SrCaSn (F-43m)

This crystal was derived from SrCaSi (F-43m) by replacing Si by Sn.

VASP relaxed the cell in r2SCAN, with PBE PAW potentials (Ca_sv, Sr_sv, Sn_d), a 500 eV cutoff, Gaussian smearing of 0.02 eV. A copy was also relaxed with the hybrid HSE06 (VASP).

Computing times, on virtual CPUs of a shared Intel Xeon server
Method | k-points | One run
r2SCAN (VASP) | 7×7×7 | not given
GLLB-SC (GPAW) | 7×7×7 | 68 s on 2 CPUs
OFR2 (VASP) | 7×7×7 | not given
PBEsol0 (VASP) | 3×3×3 | not given
HSE06 (VASP) | 3×3×3 | not given
RPA@r2SCAN (VASP) | n/a | not given
One run is the wall time to compute the 3-atom cell from scratch, at fixed geometry with those k-points, plus any analysis of its bands, orbitals and charges, which differs between methods. Semilocal runs correct the energies, forces and stresses of PBEsol0 (VASP) and HSE06 (VASP) for a coarse k-mesh, and a single run's time leaves them out. The RPA's time for a cell covers about twenty starts of its program, on the primitive cell and several k-meshes, which count as one run.

A mobility here is the drift mobility that phonons alone allow, with no impurities, defects or alloy disorder; a Hall mobility can be 0.6 to 2 times that. It is from the Boltzmann equation at the r2SCAN geometry, with bands fitted to a separate HSE06 run and spin–orbit coupling added. The phonons and couplings are PBEsol's, as the program for them takes no meta-GGA. The phonons are adjusted to match the speeds of sound and zone-centre vibrations of r2SCAN (VASP), and PBEsol's permittivity is lowered by a rule tuned to measured ones. In tests with r2SCAN the mobility was 0.7 to 1.2 times the highest measured one for the purest crystals (Si, Ge, GaAs and InP). Across 33 crystals this ratio was typically 1.3, as it was with PBEsol, and between 0.8 and 5 in four cases out of five. A change of under about 10% can be numerical. The HSE06 k-mesh is coarse, which can put its gap about 0.05 eV off.

The crystal is cubic (F-43m). Its primitive cell in POSCAR format:
SrCaSn
1.0
0 3.8941 3.8941
3.8941 0 3.8941
3.8941 3.8941 0
Sn Ca Sr
1 1 1
Direct
0.75 0.75 0.75
0.5 0.5 0.5
0 0 0

Property | Method and value
Band gap (eV) | r2SCAN gives 0.84, HSE06 gives 1.05
Formation energy (eV/atom) | r2SCAN gives −0.737, HSE06 gives −0.666
Volume per atom (Å³) | r2SCAN gives 39.37, HSE06 gives 39.54
Electron mobility at 300 K (mean over directions), in cm²/(V s) | r2SCAN gives 93.3

In r2SCAN the gap is direct; the valence edge is mainly Sn p; the conduction edge is mainly Ca d and Sr d. The hybrid PBEsol0 in the program VASP disagrees on the band gap, giving 1.69 eV. GLLB-SC in the program GPAW disagrees on the band gap, giving 1.61 eV.

A sample of this composition has been made, with a cell that fits Pnma (Liu et al., 2006).

At 0 K, r2SCAN finds no imaginary vibration at the zone centre. The RPA's numerical error is about 5 meV per atom in a crystal with a clear gap and 15 in one without, or at times three times that, so it doesn't resolve smaller differences. In RPA@r2SCAN (VASP), at the r2SCAN geometry, this crystal's formation energy from the elements is −0.683 eV/atom.